Relaxed structures: NbC

In NbC, a fraction x of the Nb atoms was replaced by Cr. Every composition used one cell of 8 atoms with 4 of these sites, and the atoms and the lattice relaxed.

Nb3CrC4 (Pm-3m), spin-polarized, relaxed in HSE06 (our DFT code):
{"group": "Pm-3m", "cell": {"a": 4.409}, "sites": [["C", "1b", 0.5, 0.5, 0.5], ["C", "3d", 0, 0, 0.5], ["Cr", "1a", 0, 0, 0], ["Nb", "3c", 0, 0.5, 0.5]]}

Nb3CrC4 (Pm-3m), spin-polarized, relaxed in HISS (our DFT code):
{"group": "Pm-3m", "cell": {"a": 4.4}, "sites": [["C", "1b", 0.5, 0.5, 0.5], ["C", "3d", 0, 0, 0.5], ["Cr", "1a", 0, 0, 0], ["Nb", "3c", 0, 0.5, 0.5]]}

NbCrC2 (P4/mmm), spin-polarized, relaxed in r2SCAN (our DFT code):
{"group": "P4/mmm", "cell": {"a": 3.101, "c": 4.33}, "sites": [["C", "1b", 0, 0, 0.5], ["C", "1c", 0.5, 0.5, 0], ["Cr", "1a", 0, 0, 0], ["Nb", "1d", 0.5, 0.5, 0.5]]}

NbCrC2 (P4/mmm), spin-polarized, relaxed in r2SCAN+rVV10 (our DFT code):
{"group": "P4/mmm", "cell": {"a": 3.096, "c": 4.322}, "sites": [["C", "1b", 0, 0, 0.5], ["C", "1c", 0.5, 0.5, 0], ["Cr", "1a", 0, 0, 0], ["Nb", "1d", 0.5, 0.5, 0.5]]}

NbCrC2 (P4/mmm), spin-polarized, relaxed in mBEEF (VASP):
{"group": "P4/mmm", "cell": {"a": 3.09, "c": 4.312}, "sites": [["C", "1b", 0, 0, 0.5], ["C", "1c", 0.5, 0.5, 0], ["Cr", "1a", 0, 0, 0], ["Nb", "1d", 0.5, 0.5, 0.5]]}

NbCrC2 (P4/mmm), spin-polarized, relaxed in HSE06 (our DFT code):
{"group": "P4/mmm", "cell": {"a": 3.091, "c": 4.312}, "sites": [["C", "1b", 0, 0, 0.5], ["C", "1c", 0.5, 0.5, 0], ["Cr", "1a", 0, 0, 0], ["Nb", "1d", 0.5, 0.5, 0.5]]}

NbCrC2 (P4/mmm), spin-polarized, relaxed in HISS (our DFT code):
{"group": "P4/mmm", "cell": {"a": 3.09, "c": 4.304}, "sites": [["C", "1b", 0, 0, 0.5], ["C", "1c", 0.5, 0.5, 0], ["Cr", "1a", 0, 0, 0], ["Nb", "1d", 0.5, 0.5, 0.5]]}

NbCr3C4 (Pm-3m), spin-polarized, unstable to distortion according to a learned potential, relaxed in HSE06 (our DFT code):
{"group": "Pm-3m", "cell": {"a": 4.27}, "sites": [["C", "1a", 0, 0, 0], ["C", "3c", 0, 0.5, 0.5], ["Cr", "3d", 0, 0, 0.5], ["Nb", "1b", 0.5, 0.5, 0.5]]}

NbCr3C4 (Pm-3m), spin-polarized, unstable to distortion according to a learned potential, relaxed in HISS (our DFT code):
{"group": "Pm-3m", "cell": {"a": 4.27}, "sites": [["C", "1a", 0, 0, 0], ["C", "3c", 0, 0.5, 0.5], ["Cr", "3d", 0, 0, 0.5], ["Nb", "1b", 0.5, 0.5, 0.5]]}

CrC (Fm-3m), spin-polarized, relaxed in r2SCAN (our DFT code):
{"group": "Fm-3m", "cell": {"a": 4.136}, "sites": [["C", "4b", 0, 0, 0.5], ["Cr", "4a", 0, 0, 0]]}

CrC (Fm-3m), spin-polarized, relaxed in r2SCAN+rVV10 (our DFT code):
{"group": "Fm-3m", "cell": {"a": 4.128}, "sites": [["C", "4b", 0, 0, 0.5], ["Cr", "4a", 0, 0, 0]]}

CrC (Fm-3m), spin-polarized, relaxed in mBEEF (VASP):
{"group": "Fm-3m", "cell": {"a": 4.133}, "sites": [["C", "4b", 0, 0, 0.5], ["Cr", "4a", 0, 0, 0]]}

CrC (Fm-3m), spin-polarized, relaxed in HSE06 (our DFT code):
{"group": "Fm-3m", "cell": {"a": 4.141}, "sites": [["C", "4b", 0, 0, 0.5], ["Cr", "4a", 0, 0, 0]]}

CrC (Fm-3m), spin-polarized, relaxed in HISS (our DFT code):
{"group": "Fm-3m", "cell": {"a": 4.157}, "sites": [["C", "4b", 0, 0, 0.5], ["Cr", "4a", 0, 0, 0]]}
